Relaxed structures from a DFT study of Hf on Nb's site in LiNbO3 (R3c)

They can include metastable forms and reference structures, such as a clean host or a free molecule. Learned potentials proposed many of the starting structures, and made any amorphous part.

A periodic cell (HfLi16Nb15O48, charge -1), relaxed in r2SCAN:
80
Lattice="-5.1376 -8.8986 0 -10.2753 0 0 -5.1376 -2.9662 -9.2559" pbc="T T T"
Li -17.966 -7.412 -9.254
Li -15.431 -11.843 -9.248
Li -5.148 -2.964 -9.247
Nb -17.976 -10.372 -8.56
Nb -12.858 -10.376 -8.554
Nb -15.412 -5.948 -8.557
Nb -10.275 -5.93 -8.543
O -14.534 -10.556 -7.674
O -9.384 -10.532 -7.698
O -17.291 -8.84 -7.668
O -12.169 -8.837 -7.675
O -14.427 -7.309 -7.67
O -9.295 -7.3 -7.663
O -11.955 -6.102 -7.664
O -6.82 -6.123 -7.681
O -14.707 -4.418 -7.69
O -9.586 -4.395 -7.662
O -6.751 -2.858 -7.691
O -11.85 -2.84 -7.674
Li -15.414 -8.9 -6.928
Li -10.29 -8.905 -6.905
Li -7.692 -4.464 -6.919
Li -12.844 -4.424 -6.917
Hf -5.136 -2.967 -6.287
Nb -12.843 -7.404 -6.229
Nb -7.716 -7.414 -6.228
Nb -10.276 -2.971 -6.228
O -16.103 -10.324 -5.351
O -13.838 -8.779 -5.353
O -8.68 -8.789 -5.35
O -11.174 -7.569 -5.354
O -8.418 -5.892 -5.357
O -11.242 -4.344 -5.357
O -10.98 -10.257 -5.337
O -16.31 -7.591 -5.346
O -13.551 -5.89 -5.346
O -6.185 -4.383 -5.343
O -13.662 -3.161 -5.344
O -8.609 -3.12 -5.341
Li -12.847 -1.498 -4.653
Li -12.834 -10.367 -4.633
Li -10.278 -5.932 -4.586
Li -5.157 -5.923 -4.628
Nb -10.303 -8.955 -3.944
Nb -15.412 -8.895 -3.922
Nb -12.878 -4.398 -3.944
Nb -7.65 -4.439 -3.947
O -9.606 -7.371 -3.065
O -11.861 -5.796 -3.064
O -9.369 -4.64 -3.066
O -11.965 -9.066 -3.016
O -6.811 -9.07 -3.032
O -14.725 -7.362 -3.032
O -6.723 -5.825 -3.016
O -4.255 -4.621 -3.026
O -12.145 -2.908 -3.013
O -7.015 -2.907 -3.02
O -9.291 -1.362 -3.034
O -4.15 -1.374 -3.022
Li -12.828 -7.382 -2.315
Li -7.743 -7.411 -2.315
Li -10.258 -2.997 -2.308
Li -5.136 -2.967 -2.27
Nb -10.277 -5.934 -1.673
Nb -5.146 -5.934 -1.605
Nb -7.712 -1.477 -1.603
Nb -2.566 -1.479 -1.605
O -11.286 -7.285 -0.752
O -13.543 -8.848 -0.716
O -8.406 -8.845 -0.731
O -6.128 -7.3 -0.721
O -13.739 -6.096 -0.729
O -8.61 -6.128 -0.744
O -10.946 -4.392 -0.747
O -5.828 -4.392 -0.718
O -8.695 -2.857 -0.736
O -3.562 -2.846 -0.719
O -11.171 -1.653 -0.716
O -6.036 -1.657 -0.713
Li -7.719 -4.464 -0.005

A periodic cell (HfLi16Nb15O48, charge +1), relaxed in r2SCAN:
80
Lattice="-5.1376 -8.8986 0 -10.2753 0 0 -5.1376 -2.9662 -9.2559" pbc="T T T"
Li -10.217 -3.041 -9.251
Li -12.828 -7.361 -9.22
Li -7.717 -7.411 -9.218
Nb -17.715 -10.349 -8.666
Nb -15.444 -5.955 -8.561
Nb -12.859 -10.323 -8.545
Nb -10.267 -5.952 -8.538
O -17.237 -8.839 -7.652
O -14.428 -7.297 -7.667
O -9.296 -7.33 -7.66
O -11.969 -6.097 -7.685
O -6.859 -6.127 -7.699
O -14.807 -4.411 -7.698
O -9.586 -4.417 -7.653
O -11.72 -2.874 -7.748
O -6.741 -2.861 -7.728
O -14.487 -10.542 -7.644
O -12.151 -8.821 -7.629
O -9.04 -10.686 -7.259
Li -7.79 -4.528 -6.954
Li -12.882 -4.371 -7.041
Li -15.381 -8.874 -6.871
Li -10.293 -8.838 -6.784
Hf -5.385 -3.009 -6.295
Nb -7.711 -7.407 -6.22
Nb -12.862 -7.346 -6.239
Nb -10.279 -2.974 -6.221
O -13.674 -2.54 -6.041
O -16.053 -10.307 -5.36
O -8.412 -5.874 -5.357
O -13.557 -5.723 -5.398
O -8.596 -3.159 -5.355
O -11.047 -10.255 -5.323
O -13.847 -8.698 -5.339
O -8.735 -8.719 -5.327
O -16.319 -7.585 -5.327
O -11.216 -7.535 -5.332
O -6.16 -4.456 -5.256
O -11.335 -4.293 -5.329
Li -7.676 -10.277 -4.661
Li -10.216 -5.964 -4.656
Li -12.886 -10.343 -4.595
Li -5.134 -5.953 -4.588
Nb -10.34 -8.955 -3.929
Nb -15.415 -8.888 -3.914
Nb -7.652 -4.465 -3.924
Nb -12.794 -4.588 -3.846
O -6.827 -9.096 -3.062
O -9.442 -4.649 -3.079
O -4.249 -4.621 -3.053
O -12.241 -2.913 -3.149
O -11.99 -9.076 -2.988
O -9.63 -7.362 -3.049
O -14.731 -7.334 -3.029
O -6.757 -5.834 -2.951
O -7.052 -2.929 -3.008
O -4.182 -1.388 -3.045
O -9.288 -1.343 -3.026
O -11.915 -5.911 -2.941
Li -12.892 -7.499 -2.295
Li -7.728 -7.484 -2.348
Li -5.156 -2.99 -2.27
Li -10.309 -2.94 -2.339
Nb -10.152 -5.888 -1.673
Nb -5.153 -5.953 -1.58
Nb -7.72 -1.491 -1.572
Nb -2.611 -1.496 -1.632
O -11.192 -1.736 -0.798
O -13.534 -8.85 -0.654
O -8.371 -8.839 -0.748
O -11.168 -7.333 -0.736
O -6.082 -7.323 -0.678
O -8.535 -6.089 -0.719
O -10.978 -4.455 -0.743
O -5.819 -4.407 -0.716
O -8.723 -2.866 -0.732
O -3.58 -2.861 -0.73
O -6.036 -1.69 -0.722
O -13.759 -6.171 -0.62
Li -10.316 -0.119 -0.101

A periodic cell (HfLi16Nb15O48, charge +3), relaxed in r2SCAN:
80
Lattice="-5.1376 -8.8986 0 -10.2753 0 0 -5.1376 -2.9662 -9.2559" pbc="T T T"
Li -12.832 -7.379 -9.203
Li -7.701 -7.285 -9.199
Nb -17.802 -10.14 -8.904
Nb -12.934 -10.352 -8.521
Nb -15.416 -5.981 -8.546
Nb -10.302 -5.966 -8.548
O -14.604 -10.594 -7.658
O -17.286 -8.827 -7.661
O -11.99 -6.199 -7.692
O -6.834 -6.11 -7.685
O -14.739 -4.41 -7.671
O -6.856 -2.93 -7.659
O -12.175 -8.903 -7.577
O -14.436 -7.319 -7.634
O -9.287 -7.262 -7.634
O -9.808 -4.318 -7.648
O -9.212 -10.532 -7.491
O -12.341 -2.799 -7.362
Li -12.897 -4.659 -7.048
Li -7.89 -4.566 -7.029
Li -15.427 -8.895 -6.877
Li -10.275 -8.827 -6.796
O -13.413 -2.252 -6.501
Hf -5.404 -3.057 -6.409
Nb -12.854 -7.415 -6.206
Nb -7.683 -7.393 -6.202
Nb -10.252 -2.969 -6.131
O -13.509 -5.759 -5.375
O -8.399 -5.832 -5.371
O -16.093 -10.295 -5.34
O -10.882 -10.341 -5.317
O -13.837 -8.758 -5.308
O -8.692 -8.715 -5.309
O -16.296 -7.576 -5.32
O -11.198 -7.588 -5.321
O -11.348 -4.281 -5.282
O -8.604 -3.127 -5.29
O -6.123 -4.423 -5.234
Li -10.201 -6.006 -4.689
Li -12.797 -10.345 -4.569
Li -15.351 -5.953 -4.63
Li -7.613 -10.187 -4.528
Nb -10.291 -8.981 -3.925
Nb -15.397 -8.896 -3.901
Nb -7.618 -4.457 -3.941
Nb -12.78 -4.618 -3.789
O -9.411 -4.648 -3.051
O -4.254 -4.62 -3.071
O -12.223 -2.935 -3.101
O -11.964 -9.137 -3.035
O -6.804 -9.098 -3.035
O -9.627 -7.375 -3.021
O -14.736 -7.33 -3.01
O -7.049 -2.944 -2.99
O -4.124 -1.39 -3.023
O -9.289 -1.346 -2.996
O -11.9 -5.951 -2.884
O -6.779 -5.871 -2.933
Li -12.891 -7.568 -2.489
Li -7.766 -7.536 -2.352
Li -5.126 -2.979 -2.3
Li -10.286 -2.932 -2.323
Nb -10.114 -5.868 -1.695
Nb -5.256 -5.956 -1.628
Nb -7.717 -1.496 -1.573
Nb -2.562 -1.514 -1.611
O -11.153 -1.747 -0.771
O -13.498 -8.795 -0.705
O -8.318 -8.824 -0.747
O -11.115 -7.384 -0.654
O -8.528 -6.11 -0.689
O -13.721 -6.033 -0.703
O -10.957 -4.474 -0.706
O -5.816 -4.39 -0.724
O -8.702 -2.865 -0.706
O -3.584 -2.812 -0.673
O -6.047 -1.66 -0.703
O -6.036 -7.294 -0.579
Li -10.256 -0.108 -0.207
Li -4.984 -0.119 -0.114

A periodic cell (HfLi16Nb15O48, atomic moments summing to 0.8 μB), relaxed in r2SCAN:
80
Lattice="-5.1376 -8.8986 0 -10.2753 0 0 -5.1376 -2.9662 -9.2559" pbc="T T T"
Li -15.423 -11.846 -9.253
Li -7.714 -7.41 -9.248
Nb -17.968 -10.369 -8.562
Nb -12.854 -10.394 -8.555
Nb -15.417 -5.976 -8.575
Nb -10.269 -5.92 -8.554
O -14.53 -10.565 -7.672
O -9.389 -10.53 -7.689
O -12.142 -8.873 -7.656
O -17.293 -8.838 -7.667
O -14.423 -7.325 -7.672
O -9.268 -7.285 -7.679
O -11.938 -6.145 -7.664
O -6.8 -6.117 -7.667
O -14.646 -4.441 -7.715
O -9.588 -4.392 -7.664
O -6.74 -2.878 -7.707
O -11.852 -2.845 -7.683
Li -10.239 -8.854 -6.996
Li -15.428 -8.918 -6.925
Li -12.776 -4.474 -6.938
Li -7.713 -4.461 -6.914
Hf -5.082 -3.07 -6.379
Nb -12.864 -7.439 -6.244
Nb -7.721 -7.417 -6.226
Nb -10.28 -2.962 -6.231
O -16.116 -10.322 -5.358
O -13.858 -8.792 -5.355
O -8.72 -8.795 -5.365
O -11.169 -7.674 -5.362
O -8.415 -5.89 -5.356
O -6.177 -4.372 -5.351
O -11.255 -4.346 -5.373
O -11.054 -10.347 -5.29
O -16.318 -7.59 -5.345
O -13.522 -5.916 -5.349
O -13.678 -3.178 -5.323
O -8.625 -3.132 -5.332
Li -2.584 -1.496 -4.651
Li -10.273 -5.913 -4.6
Li -5.146 -5.93 -4.611
Li -7.782 -1.478 -4.577
Nb -15.431 -8.892 -3.92
Nb -10.265 -8.862 -3.885
Nb -12.859 -4.402 -3.94
Nb -7.648 -4.435 -3.947
O -11.828 -5.805 -3.065
O -9.362 -4.638 -3.055
O -7.009 -2.878 -3.053
O -4.176 -1.383 -3.055
O -11.947 -9.054 -3.016
O -6.835 -9.077 -3.047
O -14.738 -7.365 -3.034
O -9.546 -7.351 -3.032
O -6.723 -5.812 -3.018
O -4.239 -4.643 -3.032
O -12.142 -2.908 -3.013
O -9.295 -1.352 -3.032
Li -12.836 -7.376 -2.313
Li -7.695 -7.402 -2.287
Li -10.246 -2.978 -2.337
Li -5.138 -2.978 -2.288
Nb -10.277 -5.904 -1.647
Nb -5.14 -5.927 -1.605
Nb -7.71 -1.473 -1.604
Nb -2.563 -1.48 -1.61
O -8.697 -2.862 -0.752
O -13.534 -8.834 -0.731
O -8.41 -8.84 -0.749
O -11.276 -7.272 -0.744
O -6.139 -7.296 -0.738
O -13.739 -6.1 -0.724
O -8.62 -6.109 -0.716
O -10.972 -4.367 -0.741
O -5.823 -4.384 -0.731
O -3.566 -2.843 -0.733
O -6.041 -1.657 -0.709
O -11.177 -1.647 -0.709
Li -15.413 -8.877 -0.066
Li -7.693 -4.458 -0.01

A periodic cell (HfLi16Nb15O48, charge +2, atomic moments summing to 0.9 μB), relaxed in r2SCAN:
80
Lattice="-5.1376 -8.8986 0 -10.2753 0 0 -5.1376 -2.9662 -9.2559" pbc="T T T"
Li -12.816 -7.362 -9.219
Li -7.713 -7.408 -9.219
Li -10.182 -3.085 -9.243
Nb -17.635 -10.336 -8.742
Nb -12.897 -10.32 -8.558
Nb -10.262 -5.972 -8.547
Nb -15.434 -5.938 -8.544
O -14.532 -10.551 -7.66
O -9.284 -7.326 -7.652
O -11.964 -6.153 -7.691
O -6.842 -6.118 -7.679
O -14.776 -4.37 -7.657
O -9.634 -4.411 -7.655
O -11.809 -2.881 -7.701
O -6.842 -2.91 -7.708
O -17.258 -8.854 -7.649
O -12.174 -8.854 -7.612
O -14.436 -7.282 -7.647
O -9.153 -10.604 -7.348
Li -12.829 -4.488 -7.151
Li -7.858 -4.554 -6.968
Li -15.387 -8.882 -6.861
Li -10.337 -8.782 -6.784
Hf -5.484 -3.044 -6.33
Nb -12.87 -7.359 -6.222
Nb -7.701 -7.408 -6.214
Nb -10.288 -2.972 -6.21
O -13.751 -2.254 -6.2
O -8.41 -5.875 -5.35
O -13.546 -5.735 -5.381
O -8.605 -3.167 -5.351
O -16.064 -10.307 -5.348
O -11 -10.283 -5.327
O -13.845 -8.724 -5.332
O -8.721 -8.729 -5.318
O -16.312 -7.591 -5.326
O -11.215 -7.554 -5.327
O -11.371 -4.281 -5.33
O -6.16 -4.467 -5.232
Li -10.22 -5.971 -4.683
Li -12.872 -10.359 -4.587
Li -7.607 -10.212 -4.569
Li -15.393 -5.963 -4.576
Nb -15.4 -8.89 -3.907
Nb -10.323 -8.947 -3.915
Nb -7.642 -4.477 -3.911
Nb -12.787 -4.604 -3.82
O -9.619 -7.358 -3.052
O -9.444 -4.628 -3.077
O -12.239 -2.914 -3.143
O -11.978 -9.086 -2.994
O -6.809 -9.102 -3.047
O -14.735 -7.332 -3.023
O -4.244 -4.631 -3.049
O -7.055 -2.93 -3.006
O -4.164 -1.392 -3.046
O -9.28 -1.342 -3.01
O -11.899 -5.922 -2.913
O -6.761 -5.841 -2.932
Li -7.729 -7.497 -2.358
Li -12.902 -7.508 -2.341
Li -5.146 -3.001 -2.288
Li -10.308 -2.911 -2.345
Nb -10.127 -5.842 -1.697
Nb -5.144 -5.969 -1.562
Nb -7.707 -1.494 -1.572
Nb -2.603 -1.504 -1.624
O -8.367 -8.839 -0.756
O -11.183 -1.738 -0.778
O -13.509 -8.837 -0.65
O -11.104 -7.354 -0.739
O -8.532 -6.084 -0.718
O -10.96 -4.456 -0.712
O -5.811 -4.41 -0.72
O -8.716 -2.851 -0.706
O -3.572 -2.867 -0.718
O -6.032 -1.695 -0.715
O -6.065 -7.324 -0.627
O -13.732 -6.172 -0.636
Li -10.287 -0.112 -0.171

A periodic cell (HfLi16Nb15O48, charge +2, atomic moments summing to 0.8 μB), relaxed in r2SCAN:
80
Lattice="-5.1376 -8.8986 0 -10.2753 0 0 -5.1376 -2.9662 -9.2559" pbc="T T T"
Li -12.776 -7.373 -9.244
Li -7.739 -7.44 -9.234
Nb -18.015 -10.374 -8.565
Nb -12.908 -10.331 -8.551
Nb -15.402 -6.065 -8.625
Nb -10.245 -5.93 -8.566
O -9.439 -10.627 -7.719
O -14.569 -10.533 -7.658
O -17.329 -8.844 -7.665
O -14.395 -7.359 -7.676
O -9.239 -7.285 -7.681
O -11.921 -6.228 -7.676
O -6.753 -6.092 -7.657
O -14.528 -4.554 -7.741
O -6.904 -2.949 -7.713
O -11.901 -2.838 -7.673
O -12.113 -8.937 -7.56
O -9.68 -4.386 -7.636
Li -10.203 -8.854 -7.075
Li -12.676 -4.567 -7.094
Li -15.445 -8.889 -6.907
Li -7.878 -4.524 -6.894
Hf -5.3 -3.305 -6.701
Nb -12.841 -7.415 -6.209
Nb -7.701 -7.406 -6.231
Nb -10.332 -2.897 -6.238
O -8.443 -5.884 -5.384
O -13.522 -5.826 -5.368
O -6.234 -4.419 -5.383
O -11.473 -4.225 -5.383
O -16.14 -10.276 -5.345
O -13.843 -8.781 -5.347
O -8.713 -8.746 -5.314
O -11.168 -7.673 -5.318
O -16.306 -7.578 -5.343
O -8.689 -3.141 -5.341
O -3.992 -2.522 -5.156
O -5.177 -1.868 -5.096
Li -10.257 -5.866 -4.669
Li -5.15 -5.9 -4.622
Li -7.625 -10.234 -4.452
Li -7.905 -1.499 -4.491
Nb -7.674 -4.467 -3.955
Nb -15.402 -8.849 -3.915
Nb -10.177 -8.783 -3.826
Nb -12.78 -4.553 -3.835
O -11.904 -9.145 -3.134
O -9.414 -4.669 -3.079
O -4.261 -4.601 -3.106
O -12.214 -2.914 -3.059
O -7.02 -2.895 -3.099
O -9.28 -1.338 -3.05
O -6.782 -9.077 -3
O -14.711 -7.33 -3.032
O -9.497 -7.299 -2.96
O -11.847 -5.899 -3.005
O -6.727 -5.816 -3.022
O -4.12 -1.258 -2.896
Li -10.263 -2.953 -2.404
Li -12.837 -7.491 -2.279
Li -7.624 -7.424 -2.264
Li -5.117 -2.943 -2.337
Nb -10.222 -5.912 -1.581
Nb -5.145 -5.906 -1.619
Nb -7.682 -1.522 -1.632
Nb -2.55 -1.468 -1.546
O -13.471 -8.831 -0.804
O -11.001 -4.379 -0.757
O -5.807 -4.363 -0.752
O -8.675 -2.9 -0.788
O -8.387 -8.81 -0.713
O -11.246 -7.265 -0.726
O -6.148 -7.253 -0.718
O -13.748 -6.103 -0.728
O -8.576 -6.053 -0.658
O -3.531 -2.851 -0.686
O -11.122 -1.658 -0.715
O -6.027 -1.673 -0.719
Li -15.363 -8.849 -0.413
Li -5.168 -0.001 -0.003

A periodic cell (HfLi16Nb15O48, charge +1), relaxed in r2SCAN:
80
Lattice="-5.1376 -8.8986 0 -10.2753 0 0 -5.1376 -2.9662 -9.2559" pbc="T T T"
Li -7.863 -7.478 -9.219
Li -12.847 -7.402 -9.205
Li -10.194 -3.014 -9.212
Nb -15.563 -6.139 -8.792
Nb -17.745 -10.417 -8.717
Nb -12.832 -10.374 -8.493
Nb -10.293 -5.9 -8.529
O -19.565 -11.234 -7.87
O -14.439 -3.865 -7.773
O -17.36 -8.892 -7.671
O -12.183 -8.793 -7.656
O -9.291 -7.286 -7.668
O -14.431 -7.166 -7.667
O -6.805 -6.083 -7.654
O -9.572 -4.383 -7.654
O -11.774 -2.862 -7.679
O -14.523 -10.534 -7.643
O -11.959 -6.065 -7.641
O -6.763 -2.835 -7.579
Li -15.413 -8.884 -6.887
Li -7.724 -4.463 -6.942
Li -10.399 -8.691 -6.803
Li -12.752 -4.371 -6.849
Nb -7.73 -7.403 -6.225
Nb -12.877 -7.347 -6.213
Nb -10.255 -2.954 -6.205
Hf -5.2 -2.999 -6.133
O -10.974 -10.199 -5.385
O -8.712 -8.796 -5.39
O -13.867 -8.734 -5.368
O -16.328 -7.608 -5.358
O -16.098 -10.317 -5.344
O -11.193 -7.539 -5.343
O -8.441 -5.898 -5.324
O -13.568 -5.826 -5.336
O -6.158 -4.484 -5.304
O -11.263 -4.304 -5.33
O -8.577 -3.144 -5.332
O -13.719 -3.121 -5.213
Li -12.872 -10.329 -4.66
Li -10.326 -5.903 -4.716
Li -17.964 -10.377 -4.631
Li -15.408 -5.987 -4.583
Nb -10.299 -8.974 -3.971
Nb -7.631 -4.466 -3.952
Nb -15.425 -8.888 -3.921
Nb -12.882 -4.378 -3.896
O -11.945 -9.082 -3.074
O -9.536 -7.37 -3.063
O -9.262 -1.354 -3.074
O -6.818 -9.095 -3.029
O -14.768 -7.343 -3.031
O -11.854 -5.814 -3.036
O -6.758 -5.829 -2.965
O -9.385 -4.603 -3.02
O -12.125 -2.909 -2.962
O -6.987 -2.919 -3.049
O -4.153 -1.359 -3.009
O -4.239 -4.645 -2.948
Li -10.246 -2.914 -2.478
Li -12.874 -7.434 -2.428
Li -7.656 -7.471 -2.263
Li -5.127 -2.984 -2.232
Nb -10.159 -5.997 -1.826
Nb -5.176 -5.929 -1.567
Nb -7.688 -1.505 -1.639
Nb -2.592 -1.476 -1.591
O -13.452 -8.808 -0.882
O -11.198 -7.344 -0.754
O -8.376 -8.835 -0.703
O -6.159 -7.309 -0.696
O -8.638 -6.1 -0.705
O -11.057 -4.485 -0.692
O -5.844 -4.388 -0.691
O -8.739 -2.824 -0.726
O -3.57 -2.847 -0.713
O -6.021 -1.669 -0.726
O -11.163 -1.643 -0.693
O -13.817 -6.181 -0.603
Li -15.394 -8.908 -0.192

A periodic cell (HfLi38Nb37O114, charge -1), relaxed in r2SCAN:
190
Lattice="7.7065 10.3818 4.6279 12.8441 -1.4831 -4.6279 -5.1376 11.8649 -4.6279" pbc="T T T"
O 8.409 8.937 -7.688
O 6.105 10.494 -7.69
O 8.603 11.709 -7.691
Li 5.149 8.887 -6.917
Li 10.28 8.917 -6.915
Li 7.696 13.346 -6.91
Hf 7.706 10.381 -6.273
Nb 10.272 5.937 -6.233
Nb 2.573 10.382 -6.233
Nb 10.272 14.828 -6.234
O 12.161 3.025 -5.366
O 9.279 4.564 -5.366
O 6.803 5.753 -5.364
O 11.952 5.753 -5.365
O 4.425 7.458 -5.362
O 1.572 9.019 -5.367
O 11.878 9.003 -5.362
O -0.894 10.203 -5.364
O 1.88 11.928 -5.366
O 12.167 11.915 -5.367
O 4.147 13.479 -5.366
O 6.813 14.685 -5.36
O 11.956 14.655 -5.364
O 9.592 16.374 -5.367
O 11.849 17.919 -5.365
O 9.581 7.451 -5.344
O 6.65 8.974 -5.336
O 4.229 10.224 -5.343
O 9.453 10.173 -5.336
O 7.015 11.999 -5.336
O 9.304 13.47 -5.347
Li 12.842 -1.481 -4.627
Li 10.276 2.968 -4.62
Li 2.564 7.419 -4.615
Li 7.685 7.427 -4.63
Li 12.844 7.412 -4.615
Li 10.275 11.843 -4.641
Li 0 11.864 -4.621
Li 5.156 11.881 -4.633
Li 7.71 16.317 -4.615
Li 12.843 16.315 -4.62
Nb 10.271 -0.001 -3.92
Nb 7.706 4.457 -3.926
Nb 12.856 4.452 -3.93
Nb -0.005 8.887 -3.93
Nb 5.192 8.902 -3.944
Nb 10.245 8.945 -3.944
Nb 2.574 13.345 -3.927
Nb 7.68 13.298 -3.944
Nb 12.837 13.344 -3.926
Nb -2.569 13.351 -3.921
Nb 10.266 17.807 -3.93
Nb 15.415 17.794 -3.921
O 8.59 -0.175 -3.052
O 10.954 1.546 -3.053
O 8.696 3.091 -3.053
O 11.172 4.276 -3.057
O 13.535 5.99 -3.052
O 0.988 7.53 -3.052
O 11.281 7.554 -3.061
O 3.468 8.698 -3.062
O 0.687 10.431 -3.056
O -1.57 11.986 -3.053
O 0.897 13.168 -3.054
O -1.877 14.893 -3.052
O 8.367 14.892 -3.061
O 13.524 14.883 -3.053
O 11.258 16.436 -3.056
O 16.405 16.424 -3.051
O 3.457 17.619 -3.05
O 8.594 17.624 -3.053
O 13.732 17.61 -3.054
O 5.826 1.542 -3.047
O 3.561 3.084 -3.049
O 13.839 3.085 -3.047
O 6.028 4.272 -3.05
O 3.257 5.979 -3.045
O 8.391 5.991 -3.045
O 6.126 7.522 -3.023
O -1.681 8.718 -3.048
O 8.597 8.724 -3.026
O 13.743 8.729 -3.046
O 5.825 10.437 -3.024
O 10.973 10.442 -3.022
O 16.099 10.441 -3.049
O 3.561 11.984 -3.045
O 8.693 11.982 -3.024
O 13.835 11.983 -3.049
O 6.019 13.178 -3.024
O 11.165 13.169 -3.045
O 16.3 13.172 -3.048
O 3.254 14.888 -3.049
O 0.991 16.429 -3.047
O 6.117 16.436 -3.046
O 10.959 19.342 -3.047
Li 7.71 1.488 -2.305
Li 0.003 5.932 -2.306
Li 5.139 5.928 -2.299
Li 10.283 5.95 -2.321
Li 15.411 5.935 -2.306
Li 2.58 10.366 -2.321
Li 7.708 10.381 -2.286
Li 12.847 10.384 -2.298
Li 0.003 14.825 -2.305
Li 5.133 14.832 -2.299
Li 10.255 14.829 -2.321
Li 15.406 14.83 -2.305
Li 7.705 19.278 -2.306
Nb 0.002 2.967 -1.609
Nb 5.139 2.967 -1.611
Nb 10.286 2.977 -1.612
Nb 2.587 7.435 -1.629
Nb 7.704 7.414 -1.606
Nb 12.817 7.422 -1.629
Nb 17.979 7.418 -1.608
Nb 0.004 11.85 -1.612
Nb 5.136 11.867 -1.606
Nb 10.277 11.865 -1.607
Nb 15.411 11.866 -1.611
Nb 2.567 16.312 -1.611
Nb 7.713 16.288 -1.629
Nb 12.829 16.318 -1.612
Nb 5.136 20.76 -1.608
O 1.886 0.058 -0.736
O 4.147 1.602 -0.74
O 1.683 2.794 -0.739
O 6.814 2.792 -0.733
O 4.454 4.508 -0.735
O 9.585 4.516 -0.742
O 6.718 6.048 -0.725
O 1.579 6.063 -0.743
O 11.847 6.053 -0.737
O 4.25 7.236 -0.729
O 9.384 7.241 -0.731
O 14.508 7.237 -0.741
O 1.886 8.96 -0.737
O 7.022 8.956 -0.724
O 12.158 8.963 -0.73
O 17.289 8.961 -0.741
O 4.145 10.499 -0.732
O 9.283 10.503 -0.724
O 14.418 10.503 -0.735
O 19.555 10.504 -0.736
O 1.686 11.688 -0.74
O 6.811 11.688 -0.722
O 11.953 11.694 -0.724
O 17.087 11.69 -0.738
O 4.446 13.404 -0.726
O 9.588 13.406 -0.733
O 14.725 13.406 -0.735
O 1.577 14.949 -0.734
O 6.708 14.947 -0.73
O 11.846 14.942 -0.741
O 4.244 16.135 -0.734
O 9.383 16.133 -0.735
O 7.029 17.846 -0.743
O 1.882 17.853 -0.741
O 4.144 19.391 -0.74
O 1.674 20.585 -0.734
Li 7.708 4.448 0.01
Li 2.57 4.459 0.005
Li 5.138 8.898 0.01
Li 10.275 8.9 0.01
Li 15.404 8.897 0.005
Li 2.566 13.348 0.01
Li 7.705 13.348 0.01
Li 12.845 13.351 0.01
Li 5.144 17.791 0.004
Nb 5.138 5.933 0.706
Nb 10.273 5.932 0.701
Nb 2.569 10.383 0.701
Nb 7.706 10.382 0.708
Nb 12.843 10.382 0.706
Nb 5.137 14.83 0.706
Nb 10.275 14.83 0.701
O 3.462 5.757 1.579
O 5.823 7.474 1.582
O 10.959 7.476 1.578
O 3.563 9.017 1.578
O 8.696 9.016 1.584
O 13.832 9.018 1.58
O 6.028 10.206 1.584
O 11.165 10.203 1.582
O 8.394 11.921 1.584
O 6.129 13.466 1.583
O 8.595 14.65 1.577
O 5.824 16.368 1.579
Li 7.705 7.413 2.325
Li 5.136 11.867 2.325
Li 10.278 11.865 2.325
